Relaxed structures: NiAuIn4

Films of NiAuIn4 with (101) faces were cut to different thicknesses. Each has the bulk's composition, and bare surfaces. Indices refer to the conventional cell of the ordered crystal (P4/mmm). On the cubic axes of the simpler crystal in which Ni and Au aren't told apart, (101) is of the type {111}. The in-plane lattice was held at the bulk's, and all atoms relaxed.

NiAuIn4 (P4/mmm), relaxed in r2SCAN+rVV10:
{"group": "P4/mmm", "cell": {"a": 4.426, "c": 6.47}, "sites": [["Au", "1d", 0.5, 0.5, 0.5], ["In", "4i", 0, 0.5, 0.2306], ["Ni", "1a", 0, 0, 0]]}

The (101) surface of NiAuIn4 (P4/mmm), 3.7 Å film, relaxed in r2SCAN:
6
Lattice="7.8806 0 0 0 4.45 0 0 0 14.9646" pbc="T T F"
In 4.195 2.225 6.649
In 7.84 0 6.835
Ni 5.367 0 7.482
Au 1.426 2.225 7.482
In 2.894 0 8.13
In 6.539 2.225 8.316

The (101) surface of NiAuIn4 (P4/mmm), 3.7 Å film, relaxed in PBEsol:
6
Lattice="7.8339 0 0 0 4.4245 0 0 0 14.9646" pbc="T T F"
In 4.167 2.212 6.639
In 7.791 0 6.811
Ni 5.335 0 7.482
Au 1.418 2.212 7.482
In 2.879 0 8.154
In 6.503 2.212 8.325

The (101) surface of NiAuIn4 (P4/mmm), 3.7 Å film, relaxed in r2SCAN+rVV10:
6
Lattice="7.8396 0 0 0 4.4265 0 0 0 14.9646" pbc="T T F"
In 4.169 2.213 6.64
In 7.795 0 6.806
Ni 5.339 0 7.482
Au 1.419 2.213 7.482
In 2.883 0 8.159
In 6.509 2.213 8.324

The (101) surface of NiAuIn4 (P4/mmm), 7.3 Å film, relaxed in r2SCAN:
12
Lattice="7.8806 0 0 0 4.45 0 0 0 18.6159" pbc="T T F"
In 7.807 0 6.501
In 4.269 2.225 6.595
Au 1.466 2.225 7.319
Ni 5.413 0 7.587
In 2.887 0 8.384
In 6.664 2.225 8.424
In 5.333 0 10.231
In 1.555 2.225 10.192
Ni 2.806 0 11.029
Au 6.754 2.225 11.297
In 3.951 2.225 12.021
In 0.413 0 12.115

The (101) surface of NiAuIn4 (P4/mmm), 7.3 Å film, relaxed in PBEsol:
12
Lattice="7.8339 0 0 0 4.4245 0 0 0 18.6159" pbc="T T F"
In 7.763 0 6.522
In 4.255 2.212 6.62
Au 1.466 2.212 7.307
Ni 5.387 0 7.599
In 2.867 0 8.383
In 6.638 2.212 8.444
In 5.304 0 10.233
In 1.533 2.212 10.172
Ni 2.784 0 11.017
Au 6.705 2.212 11.309
In 3.916 2.212 11.996
In 0.408 0 12.094

The (101) surface of NiAuIn4 (P4/mmm), 7.3 Å film, relaxed in r2SCAN+rVV10:
12
Lattice="7.8396 0 0 0 4.4265 0 0 0 18.6159" pbc="T T F"
In 7.764 0 6.499
In 4.247 2.213 6.597
Au 1.459 2.213 7.322
Ni 5.385 0 7.589
In 2.869 0 8.392
In 6.633 2.213 8.431
In 5.308 0 10.223
In 1.544 2.213 10.184
Ni 2.792 0 11.027
Au 6.718 2.213 11.293
In 3.93 2.213 12.019
In 0.413 0 12.117

The (101) surface of NiAuIn4 (P4/mmm), 11.0 Å film, relaxed in r2SCAN:
18
Lattice="7.8806 0 0 0 4.45 0 0 0 22.2671" pbc="T T F"
In 7.801 0 6.579
In 4.171 2.225 6.642
Au 1.427 2.225 7.41
Ni 5.355 0 7.553
In 6.615 2.225 8.311
In 2.847 0 8.401
In 5.328 0 10.172
In 1.632 2.225 10.256
Ni 2.853 0 11.134
Au 6.793 2.225 11.134
In 4.074 2.225 12.011
In 0.377 0 12.095
In 2.858 0 13.866
In 6.972 2.225 13.957
Ni 0.351 0 14.714
Au 4.279 2.225 14.857
In 1.535 2.225 15.625
In 5.786 0 15.688

The (101) surface of NiAuIn4 (P4/mmm), 11.0 Å film, relaxed in PBEsol:
18
Lattice="7.8339 0 0 0 4.4245 0 0 0 22.2671" pbc="T T F"
In 7.752 0 6.573
In 4.155 2.212 6.644
Au 1.422 2.212 7.394
Ni 5.323 0 7.554
In 6.585 2.212 8.33
In 2.827 0 8.413
In 5.3 0 10.172
In 1.622 2.212 10.248
Ni 2.836 0 11.134
Au 6.753 2.212 11.134
In 4.05 2.212 12.019
In 0.372 0 12.095
In 2.845 0 13.854
In 6.921 2.212 13.937
Ni 0.349 0 14.713
Au 4.25 2.212 14.873
In 1.517 2.212 15.624
In 5.754 0 15.694

The (101) surface of NiAuIn4 (P4/mmm), 11.0 Å film, relaxed in r2SCAN+rVV10:
18
Lattice="7.8396 0 0 0 4.4265 0 0 0 22.2671" pbc="T T F"
In 7.761 0 6.59
In 4.151 2.213 6.657
Au 1.421 2.213 7.426
Ni 5.328 0 7.566
In 6.583 2.213 8.327
In 2.832 0 8.419
In 5.302 0 10.177
In 1.622 2.213 10.259
Ni 2.838 0 11.134
Au 6.758 2.213 11.134
In 4.054 2.213 12.008
In 0.374 0 12.09
In 2.844 0 13.848
In 6.932 2.213 13.94
Ni 0.348 0 14.701
Au 4.255 2.213 14.841
In 1.525 2.213 15.61
In 5.755 0 15.677

The (101) surface of NiAuIn4 (P4/mmm), 14.6 Å film, relaxed in r2SCAN:
24
Lattice="7.8806 0 0 0 4.45 0 0 0 25.9184" pbc="T T F"
In 7.793 0 6.501
In 4.214 2.225 6.603
Au 1.433 2.225 7.367
Ni 5.372 0 7.534
In 2.854 0 8.388
In 6.631 2.225 8.356
In 5.323 0 10.157
In 1.575 2.225 10.22
Ni 2.811 0 11.09
Au 6.773 2.225 11.192
In 4.042 2.225 11.917
In 0.358 0 12.113
In 2.834 0 13.806
In 7.031 2.225 14.001
Au 4.3 2.225 14.727
Ni 0.381 0 14.828
In 1.617 2.225 15.699
In 5.75 0 15.762
In 0.338 0 17.531
In 4.441 2.225 17.563
Ni 5.701 0 18.385
Au 1.759 2.225 18.552
In 6.858 2.225 19.316
In 3.28 0 19.418

The (101) surface of NiAuIn4 (P4/mmm), 14.6 Å film, relaxed in PBEsol:
24
Lattice="7.8339 0 0 0 4.4245 0 0 0 25.9184" pbc="T T F"
In 7.754 0 6.538
In 4.201 2.212 6.639
Au 1.436 2.212 7.379
Ni 5.348 0 7.564
In 2.839 0 8.413
In 6.605 2.212 8.39
In 5.294 0 10.177
In 1.56 2.212 10.224
Ni 2.792 0 11.099
Au 6.73 2.212 11.21
In 4.013 2.212 11.92
In 0.355 0 12.118
In 2.818 0 13.8
In 6.994 2.212 13.999
Au 4.277 2.212 14.709
Ni 0.382 0 14.82
In 5.713 0 15.741
In 1.613 2.212 15.694
In 0.334 0 17.506
In 4.402 2.212 17.529
Ni 5.659 0 18.354
Au 1.737 2.212 18.539
In 6.806 2.212 19.279
In 3.253 0 19.38

The (101) surface of NiAuIn4 (P4/mmm), 14.6 Å film, relaxed in r2SCAN+rVV10:
24
Lattice="7.8396 0 0 0 4.4265 0 0 0 25.9184" pbc="T T F"
In 7.753 0 6.519
In 4.192 2.213 6.625
Au 1.426 2.213 7.387
Ni 5.345 0 7.555
In 2.838 0 8.414
In 6.6 2.213 8.381
In 5.296 0 10.171
In 1.562 2.213 10.228
Ni 2.794 0 11.1
Au 6.735 2.213 11.205
In 4.018 2.213 11.92
In 0.355 0 12.118
In 2.82 0 13.801
In 6.997 2.213 13.999
Au 4.28 2.213 14.713
Ni 0.382 0 14.818
In 5.719 0 15.748
In 1.614 2.213 15.69
In 0.338 0 17.505
In 4.415 2.213 17.537
Ni 5.67 0 18.363
Au 1.749 2.213 18.531
In 6.823 2.213 19.294
In 3.262 0 19.399
